Relaxed structures: Li2TiN2

In Li2TiN2, every Li atom was replaced by Na, K, Cu or Ag. Each began in the structure of Li2TiN2, and the atoms and the lattice relaxed within its symmetry.

Li2TiN2 (P-3m1), relaxed in r2SCAN (our DFT code):
{"group": "P-3m1", "cell": {"a": 3.065, "c": 5.373}, "sites": [["Li", "2d", "1/3", "2/3", 0.3702], ["N", "2d", "1/3", "2/3", 0.7881], ["Ti", "1a", 0, 0, 0]]}

Li2TiN2 (P-3m1), relaxed in PBEsol (our DFT code):
{"group": "P-3m1", "cell": {"a": 3.047, "c": 5.38}, "sites": [["Li", "2d", "1/3", "2/3", 0.3685], ["N", "2d", "1/3", "2/3", 0.7891], ["Ti", "1a", 0, 0, 0]]}

Li2TiN2 (P-3m1), relaxed in LDA (VASP):
{"group": "P-3m1", "cell": {"a": 3.022, "c": 5.286}, "sites": [["Li", "2d", "1/3", "2/3", 0.3713], ["N", "2d", "1/3", "2/3", 0.7866], ["Ti", "1a", 0, 0, 0]]}

Li2TiN2 (P-3m1), relaxed in r2SCAN+SOC (our DFT code):
{"group": "P-3m1", "cell": {"a": 3.065, "c": 5.374}, "sites": [["Li", "2d", "1/3", "2/3", 0.3701], ["N", "2d", "1/3", "2/3", 0.7881], ["Ti", "1a", 0, 0, 0]]}

Li2TiN2 (P-3m1), relaxed in HISS (our DFT code):
{"group": "P-3m1", "cell": {"a": 3.04, "c": 5.344}, "sites": [["Li", "2d", "1/3", "2/3", 0.3716], ["N", "2d", "1/3", "2/3", 0.7901], ["Ti", "1a", 0, 0, 0]]}

Na2TiN2 (P-3m1), relaxed in r2SCAN (our DFT code):
{"group": "P-3m1", "cell": {"a": 3.118, "c": 8.89}, "sites": [["N", "2d", "1/3", "2/3", 0.8796], ["Na", "2d", "1/3", "2/3", 0.2875], ["Ti", "1a", 0, 0, 0]]}

Na2TiN2 (P-3m1), relaxed in PBEsol (our DFT code):
{"group": "P-3m1", "cell": {"a": 3.101, "c": 8.799}, "sites": [["N", "2d", "1/3", "2/3", 0.8791], ["Na", "2d", "1/3", "2/3", 0.2913], ["Ti", "1a", 0, 0, 0]]}

Na2TiN2 (P-3m1), relaxed in LDA (VASP):
{"group": "P-3m1", "cell": {"a": 3.074, "c": 8.616}, "sites": [["N", "2d", "1/3", "2/3", 0.877], ["Na", "2d", "1/3", "2/3", 0.2933], ["Ti", "1a", 0, 0, 0]]}

Na2TiN2 (P-3m1), relaxed in r2SCAN+SOC (our DFT code):
{"group": "P-3m1", "cell": {"a": 3.118, "c": 8.892}, "sites": [["N", "2d", "1/3", "2/3", 0.8795], ["Na", "2d", "1/3", "2/3", 0.2874], ["Ti", "1a", 0, 0, 0]]}

Na2TiN2 (P-3m1), relaxed in HISS (our DFT code):
{"group": "P-3m1", "cell": {"a": 3.109, "c": 9.033}, "sites": [["N", "2d", "1/3", "2/3", 0.8825], ["Na", "2d", "1/3", "2/3", 0.2771], ["Ti", "1a", 0, 0, 0]]}

Cu2TiN2 (P-3m1), relaxed in PBEsol (our DFT code):
{"group": "P-3m1", "cell": {"a": 3.007, "c": 6.32}, "sites": [["Cu", "2d", "1/3", "2/3", 0.3519], ["N", "2d", "1/3", "2/3", 0.8242], ["Ti", "1a", 0, 0, 0]]}

Cu2TiN2 (P-3m1), relaxed in LDA (VASP):
{"group": "P-3m1", "cell": {"a": 2.994, "c": 6.198}, "sites": [["Cu", "2d", "1/3", "2/3", 0.3523], ["N", "2d", "1/3", "2/3", 0.8213], ["Ti", "1a", 0, 0, 0]]}

Cu2TiN2 (P-3m1), relaxed in r2SCAN+SOC (our DFT code):
{"group": "P-3m1", "cell": {"a": 3.014, "c": 6.425}, "sites": [["Cu", "2d", "1/3", "2/3", 0.354], ["N", "2d", "1/3", "2/3", 0.8267], ["Ti", "1a", 0, 0, 0]]}

Cu2TiN2 (P-3m1), relaxed in HISS (our DFT code):
{"group": "P-3m1", "cell": {"a": 3.024, "c": 6.367}, "sites": [["Cu", "2d", "1/3", "2/3", 0.3504], ["N", "2d", "1/3", "2/3", 0.8298], ["Ti", "1a", 0, 0, 0]]}

Ag2TiN2 (P-3m1), unstable to distortion according to a learned potential, relaxed in PBEsol (our DFT code):
{"group": "P-3m1", "cell": {"a": 3.049, "c": 7.533}, "sites": [["Ag", "2d", "1/3", "2/3", 0.354], ["N", "2d", "1/3", "2/3", 0.8617], ["Ti", "1a", 0, 0, 0]]}

Ag2TiN2 (P-3m1), unstable to distortion according to a learned potential, relaxed in LDA (VASP):
{"group": "P-3m1", "cell": {"a": 3.026, "c": 7.417}, "sites": [["Ag", "2d", "1/3", "2/3", 0.3544], ["N", "2d", "1/3", "2/3", 0.8599], ["Ti", "1a", 0, 0, 0]]}

Ag2TiN2 (P-3m1), unstable to distortion according to a learned potential, relaxed in r2SCAN+SOC (our DFT code):
{"group": "P-3m1", "cell": {"a": 3.067, "c": 7.651}, "sites": [["Ag", "2d", "1/3", "2/3", 0.3546], ["N", "2d", "1/3", "2/3", 0.8632], ["Ti", "1a", 0, 0, 0]]}

Ag2TiN2 (P-3m1), unstable to distortion according to a learned potential, relaxed in HISS (our DFT code):
{"group": "P-3m1", "cell": {"a": 3.063, "c": 7.611}, "sites": [["Ag", "2d", "1/3", "2/3", 0.3496], ["N", "2d", "1/3", "2/3", 0.8647], ["Ti", "1a", 0, 0, 0]]}
